Relaxed structures: Ta3VS10

Hydrostatic pressure was applied to Ta3VS10. The atoms and the lattice relaxed at each pressure.

Ta3VS10 (Pmm2), at 1 GPa, relaxed in PBE (VASP):
{"group": "Pmm2", "cell": {"a": 4.602, "b": 8.813, "c": 7.54}, "sites": [["S", "1a", 0, 0, 0.1125], ["S", "1b", 0, 0.5, 0.8265], ["S", "1c", 0.5, 0, 0.436], ["S", "1d", 0.5, 0.5, 0.526], ["S", "2g", 0, 0.152, 0.7209], ["S", "2g", 0, 0.2847, 0.3423], ["S", "2h", 0.5, 0.3097, 0.0534], ["Ta", "1a", 0, 0, 0.4423], ["Ta", "2g", 0, 0.258, 0.9916], ["V", "1b", 0, 0.5, 0.5143]]}

Ta3VS10 (Pmm2), at 2 GPa, relaxed in PBE (VASP):
{"group": "Pmm2", "cell": {"a": 4.587, "b": 8.769, "c": 7.517}, "sites": [["S", "1a", 0, 0, 0.1116], ["S", "1b", 0, 0.5, 0.826], ["S", "1c", 0.5, 0, 0.4346], ["S", "1d", 0.5, 0.5, 0.5262], ["S", "2g", 0, 0.1518, 0.7206], ["S", "2g", 0, 0.2848, 0.342], ["S", "2h", 0.5, 0.3113, 0.0552], ["Ta", "1a", 0, 0, 0.4418], ["Ta", "2g", 0, 0.2586, 0.9921], ["V", "1b", 0, 0.5, 0.5143]]}

Ta3VS10 (Pmm2), at 3 GPa, relaxed in PBE (VASP):
{"group": "Pmm2", "cell": {"a": 4.572, "b": 8.725, "c": 7.496}, "sites": [["S", "1a", 0, 0, 0.1108], ["S", "1b", 0, 0.5, 0.8254], ["S", "1c", 0.5, 0, 0.4335], ["S", "1d", 0.5, 0.5, 0.5265], ["S", "2g", 0, 0.1516, 0.7203], ["S", "2g", 0, 0.285, 0.3417], ["S", "2h", 0.5, 0.3128, 0.0568], ["Ta", "1a", 0, 0, 0.4412], ["Ta", "2g", 0, 0.2591, 0.9925], ["V", "1b", 0, 0.5, 0.5142]]}

Ta3VS10 (Pmm2), at 4 GPa, relaxed in PBE (VASP):
{"group": "Pmm2", "cell": {"a": 4.558, "b": 8.683, "c": 7.477}, "sites": [["S", "1a", 0, 0, 0.11], ["S", "1b", 0, 0.5, 0.8248], ["S", "1c", 0.5, 0, 0.4321], ["S", "1d", 0.5, 0.5, 0.5266], ["S", "2g", 0, 0.1513, 0.7201], ["S", "2g", 0, 0.2851, 0.3414], ["S", "2h", 0.5, 0.3142, 0.0585], ["Ta", "1a", 0, 0, 0.4406], ["Ta", "2g", 0, 0.2597, 0.993], ["V", "1b", 0, 0.5, 0.5141]]}
